Relaxed structures: ZrTiGe2

Films of ZrTiGe2 with (010) faces were cut to different thicknesses. Each has the bulk's composition, and bare surfaces. Indices refer to the conventional cell of the ordered crystal (Amm2). The in-plane lattice was held at the bulk's, and all atoms relaxed.

ZrTiGe2 (Amm2), relaxed in LDA (CP2K):
{"group": "Amm2", "cell": {"a": 7.41, "b": 3.777, "c": 4.787}, "sites": [["Ge", "4c", 0.2358, 0, 0.551], ["Ti", "2a", 0, 0, 0.0892], ["Zr", "2b", 0.5, 0, 0.0119]]}

The (010) surface of ZrTiGe2 (Amm2), 3.9 Å film, relaxed in LDA (CP2K):
8
Lattice="4.787 0 0 0 7.4097 0 0 0 14.9304" pbc="T T F"
Ge 0.139 1.907 6.383
Zr 2.282 3.705 6.356
Ge 0.139 5.503 6.383
Ti 3.198 0 6.78
Ti 0.804 0 8.15
Ge 2.533 1.907 8.547
Ge 2.533 5.503 8.547
Zr 4.675 3.705 8.575

The (010) surface of ZrTiGe2 (Amm2), 5.8 Å film, relaxed in PBE (GPAW):
12
Lattice="4.8902 0 0 0 7.5526 0 0 0 16.8608" pbc="T T F"
Zr 2.22 3.776 6.321
Ge 0.415 1.763 6.35
Ge 0.415 5.789 6.35
Ti 3.267 0 6.966
Ti 0.545 0 8.43
Ge 2.341 2.015 8.43
Zr 4.679 3.776 8.43
Ge 2.341 5.537 8.43
Ti 3.267 0 9.895
Ge 0.415 1.763 10.511
Zr 2.22 3.776 10.54
Ge 0.415 5.789 10.511

The (010) surface of ZrTiGe2 (Amm2), 5.8 Å film, relaxed in LDA (CP2K):
12
Lattice="4.787 0 0 0 7.4097 0 0 0 16.8608" pbc="T T F"
Zr 2.212 3.705 6.224
Ge 0.46 1.725 6.407
Ge 0.46 5.685 6.407
Ti 3.171 0 7.041
Ti 0.513 0 8.43
Ge 2.236 2.038 8.43
Zr 4.474 3.705 8.43
Ge 2.236 5.372 8.43
Ti 3.171 0 9.82
Ge 0.46 1.725 10.454
Ge 0.46 5.685 10.454
Zr 2.212 3.705 10.637

The (010) surface of ZrTiGe2 (Amm2), 7.7 Å film, relaxed in LDA (CP2K):
16
Lattice="4.787 0 0 0 7.4097 0 0 0 18.7912" pbc="T T F"
Ge 0.519 1.639 6.441
Zr 2.266 3.705 6.391
Ge 0.519 5.771 6.441
Ti 3.241 0 6.825
Ge 2.36 1.868 8.378
Zr 4.616 3.705 8.37
Ge 2.36 5.542 8.378
Ti 0.423 0 8.677
Ti 2.816 0 10.114
Ge 4.754 1.868 10.414
Zr 2.223 3.705 10.421
Ge 4.754 5.542 10.414
Ti 0.847 0 11.966
Ge 2.913 1.639 12.35
Zr 4.659 3.705 12.401
Ge 2.913 5.771 12.35
